Relaxed structures: Ga4AlAs3N2

Hydrostatic pressure was applied to Ga4AlAs3N2. The atoms and the lattice relaxed at each pressure.

Ga4AlAs3N2 (C2), relaxed in HSE06 (our DFT code):
{"group": "C2", "cell": {"a": 11.34, "b": 5.19, "c": 8.121, "beta": 134.0}, "sites": [["Al", "2b", 0, 0.8412, 0.5], ["As", "2a", 0, 0.9995, 0], ["As", "4c", 0.0895, 0.5054, 0.7794], ["Ga", "4c", 0.1404, 0.2527, 0.3507], ["Ga", "4c", 0.2149, 0.6981, 0.1411], ["N", "4c", 0.1907, 0.9984, 0.5812]]}

Ga4AlAs3N2 (C2), relaxed in PBEsol+D3(BJ) (GPAW):
{"group": "C2", "cell": {"a": 11.288, "b": 5.177, "c": 8.085, "beta": 133.94}, "sites": [["Al", "2b", 0, 0.8432, 0.5], ["As", "2a", 0, 0.0011, 0], ["As", "4c", 0.089, 0.506, 0.7768], ["Ga", "4c", 0.14, 0.2528, 0.3498], ["Ga", "4c", 0.214, 0.6974, 0.1386], ["N", "4c", 0.1896, 0.9967, 0.5799]]}

Ga4AlAs3N2 (C2), relaxed in HISS (our DFT code):
{"group": "C2", "cell": {"a": 11.286, "b": 5.153, "c": 8.074, "beta": 134.07}, "sites": [["Al", "2b", 0, 0.8405, 0.5], ["As", "2a", 0, 0.9992, 0], ["As", "4c", 0.0897, 0.5046, 0.7802], ["Ga", "4c", 0.1401, 0.2527, 0.3501], ["Ga", "4c", 0.2148, 0.6989, 0.1409], ["N", "4c", 0.1913, 0.9989, 0.5817]]}

Ga4AlAs3N2 (C2), at 4 GPa, relaxed in HSE06 (our DFT code):
{"group": "C2", "cell": {"a": 11.21, "b": 5.127, "c": 8.027, "beta": 133.97}, "sites": [["Al", "2b", 0, 0.8426, 0.5], ["As", "2a", 0, 0.0006, 0], ["As", "4c", 0.0894, 0.5054, 0.7785], ["Ga", "4c", 0.1408, 0.2527, 0.3509], ["Ga", "4c", 0.2145, 0.6971, 0.1403], ["N", "4c", 0.1909, 0.9982, 0.5809]]}

Ga4AlAs3N2 (C2), at 4 GPa, relaxed in PBEsol (our DFT code):
{"group": "C2", "cell": {"a": 11.19, "b": 5.112, "c": 8.003, "beta": 133.95}, "sites": [["Al", "2b", 0, 0.8449, 0.5], ["As", "2a", 0, 0.0009, 0], ["As", "4c", 0.0895, 0.5048, 0.7776], ["Ga", "4c", 0.1408, 0.2531, 0.3508], ["Ga", "4c", 0.2139, 0.6959, 0.1395], ["N", "4c", 0.1914, 0.9984, 0.5806]]}

Ga4AlAs3N2 (C2), at 4 GPa, relaxed in r2SCAN (our DFT code):
{"group": "C2", "cell": {"a": 11.223, "b": 5.124, "c": 8.032, "beta": 134.12}, "sites": [["Al", "2b", 0, 0.8411, 0.5], ["As", "2a", 0, 0, 0], ["As", "4c", 0.0894, 0.5052, 0.7791], ["Ga", "4c", 0.1401, 0.2528, 0.3498], ["Ga", "4c", 0.2146, 0.6983, 0.1401], ["N", "4c", 0.1907, 0.9982, 0.5809]]}

Ga4AlAs3N2 (C2), at 4 GPa, relaxed in HISS (our DFT code):
{"group": "C2", "cell": {"a": 11.166, "b": 5.096, "c": 7.988, "beta": 134.05}, "sites": [["Al", "2b", 0, 0.8417, 0.5], ["As", "2a", 0, 0.0001, 0], ["As", "4c", 0.0896, 0.5047, 0.7794], ["Ga", "4c", 0.1405, 0.2526, 0.3503], ["Ga", "4c", 0.2145, 0.6981, 0.1403], ["N", "4c", 0.1914, 0.9987, 0.5814]]}

Ga4AlAs3N2 (C2), at 8 GPa, relaxed in HSE06 (our DFT code):
{"group": "C2", "cell": {"a": 11.098, "b": 5.073, "c": 7.946, "beta": 133.93}, "sites": [["Al", "2b", 0, 0.8439, 0.5], ["As", "2a", 0, 0.0016, 0], ["As", "4c", 0.0893, 0.5055, 0.7776], ["Ga", "4c", 0.1411, 0.2526, 0.351], ["Ga", "4c", 0.214, 0.696, 0.1396], ["N", "4c", 0.1911, 0.9981, 0.5806]]}

Ga4AlAs3N2 (C2), at 8 GPa, relaxed in PBEsol (our DFT code):
{"group": "C2", "cell": {"a": 11.077, "b": 5.054, "c": 7.92, "beta": 133.92}, "sites": [["Al", "2b", 0, 0.8466, 0.5], ["As", "2a", 0, 0.0017, 0], ["As", "4c", 0.0895, 0.5048, 0.7765], ["Ga", "4c", 0.141, 0.2531, 0.3508], ["Ga", "4c", 0.2134, 0.6946, 0.1386], ["N", "4c", 0.1916, 0.9983, 0.5804]]}

Ga4AlAs3N2 (C2), at 8 GPa, relaxed in r2SCAN (our DFT code):
{"group": "C2", "cell": {"a": 11.113, "b": 5.069, "c": 7.951, "beta": 134.1}, "sites": [["Al", "2b", 0, 0.8424, 0.5], ["As", "2a", 0, 0.0008, 0], ["As", "4c", 0.0894, 0.5052, 0.7783], ["Ga", "4c", 0.1404, 0.2528, 0.3499], ["Ga", "4c", 0.2142, 0.6974, 0.1394], ["N", "4c", 0.1909, 0.998, 0.5807]]}

Ga4AlAs3N2 (C2), at 8 GPa, relaxed in HISS (our DFT code):
{"group": "C2", "cell": {"a": 11.062, "b": 5.045, "c": 7.913, "beta": 134.02}, "sites": [["Al", "2b", 0, 0.8429, 0.5], ["As", "2a", 0, 0.0009, 0], ["As", "4c", 0.0895, 0.5048, 0.7786], ["Ga", "4c", 0.1408, 0.2526, 0.3505], ["Ga", "4c", 0.2142, 0.6972, 0.1398], ["N", "4c", 0.1916, 0.9985, 0.5811]]}

Ga4AlAs3N2 (C2), at 12 GPa, relaxed in HSE06 (our DFT code):
{"group": "C2", "cell": {"a": 11.0, "b": 5.024, "c": 7.875, "beta": 133.9}, "sites": [["Al", "2b", 0, 0.8453, 0.5], ["As", "2a", 0, 0.0023, 0], ["As", "4c", 0.0893, 0.5055, 0.7768], ["Ga", "4c", 0.1413, 0.2527, 0.3511], ["Ga", "4c", 0.2136, 0.695, 0.1389], ["N", "4c", 0.1913, 0.998, 0.5805]]}

Ga4AlAs3N2 (C2), at 12 GPa, relaxed in PBEsol (our DFT code):
{"group": "C2", "cell": {"a": 10.979, "b": 5.002, "c": 7.849, "beta": 133.89}, "sites": [["Al", "2b", 0, 0.8485, 0.5], ["As", "2a", 0, 0.0025, 0], ["As", "4c", 0.0895, 0.5048, 0.7755], ["Ga", "4c", 0.141, 0.2532, 0.3507], ["Ga", "4c", 0.2128, 0.6933, 0.1376], ["N", "4c", 0.1919, 0.9982, 0.5802]]}

Ga4AlAs3N2 (C2), at 12 GPa, relaxed in r2SCAN (our DFT code):
{"group": "C2", "cell": {"a": 11.016, "b": 5.02, "c": 7.881, "beta": 134.08}, "sites": [["Al", "2b", 0, 0.8437, 0.5], ["As", "2a", 0, 0.0015, 0], ["As", "4c", 0.0894, 0.5053, 0.7775], ["Ga", "4c", 0.1405, 0.2528, 0.35], ["Ga", "4c", 0.2138, 0.6964, 0.1388], ["N", "4c", 0.1911, 0.9979, 0.5805]]}

Ga4AlAs3N2 (C2), at 12 GPa, relaxed in HISS (our DFT code):
{"group": "C2", "cell": {"a": 10.97, "b": 4.999, "c": 7.847, "beta": 134.0}, "sites": [["Al", "2b", 0, 0.8442, 0.5], ["As", "2a", 0, 0.0016, 0], ["As", "4c", 0.0895, 0.505, 0.7779], ["Ga", "4c", 0.141, 0.2525, 0.3505], ["Ga", "4c", 0.2139, 0.6963, 0.1392], ["N", "4c", 0.1917, 0.9983, 0.5809]]}

Ga4AlAs3N2 (C2), at 16 GPa, relaxed in HSE06 (our DFT code):
{"group": "C2", "cell": {"a": 10.912, "b": 4.978, "c": 7.811, "beta": 133.87}, "sites": [["Al", "2b", 0, 0.8468, 0.5], ["As", "2a", 0, 0.003, 0], ["As", "4c", 0.0894, 0.5056, 0.7759], ["Ga", "4c", 0.1414, 0.2527, 0.3511], ["Ga", "4c", 0.2131, 0.6939, 0.1382], ["N", "4c", 0.1915, 0.998, 0.5803]]}

Ga4AlAs3N2 (C2), at 16 GPa, relaxed in PBEsol (our DFT code):
{"group": "C2", "cell": {"a": 10.892, "b": 4.954, "c": 7.786, "beta": 133.87}, "sites": [["Al", "2b", 0, 0.8504, 0.5], ["As", "2a", 0, 0.0031, 0], ["As", "4c", 0.0896, 0.5048, 0.7744], ["Ga", "4c", 0.141, 0.2533, 0.3507], ["Ga", "4c", 0.2122, 0.6919, 0.1366], ["N", "4c", 0.1922, 0.9982, 0.5802]]}

Ga4AlAs3N2 (C2), at 16 GPa, relaxed in r2SCAN (our DFT code):
{"group": "C2", "cell": {"a": 10.929, "b": 4.975, "c": 7.819, "beta": 134.06}, "sites": [["Al", "2b", 0, 0.8451, 0.5], ["As", "2a", 0, 0.0021, 0], ["As", "4c", 0.0894, 0.5053, 0.7767], ["Ga", "4c", 0.1406, 0.2528, 0.35], ["Ga", "4c", 0.2134, 0.6954, 0.1382], ["N", "4c", 0.1913, 0.9979, 0.5803]]}

Ga4AlAs3N2 (C2), at 16 GPa, relaxed in PBEsol+D3(BJ) (GPAW):
{"group": "C2", "cell": {"a": 10.879, "b": 4.973, "c": 7.788, "beta": 133.79}, "sites": [["Al", "2b", 0, 0.8498, 0.5], ["As", "2a", 0, 0.0039, 0], ["As", "4c", 0.0893, 0.5062, 0.7721], ["Ga", "4c", 0.1397, 0.2535, 0.3492], ["Ga", "4c", 0.2114, 0.6919, 0.1341], ["N", "4c", 0.1902, 0.9964, 0.5792]]}

Ga4AlAs3N2 (C2), at 16 GPa, relaxed in HISS (our DFT code):
{"group": "C2", "cell": {"a": 10.887, "b": 4.957, "c": 7.788, "beta": 133.97}, "sites": [["Al", "2b", 0, 0.8454, 0.5], ["As", "2a", 0, 0.0022, 0], ["As", "4c", 0.0895, 0.5051, 0.7772], ["Ga", "4c", 0.1411, 0.2525, 0.3506], ["Ga", "4c", 0.2135, 0.6954, 0.1387], ["N", "4c", 0.1918, 0.9982, 0.5808]]}
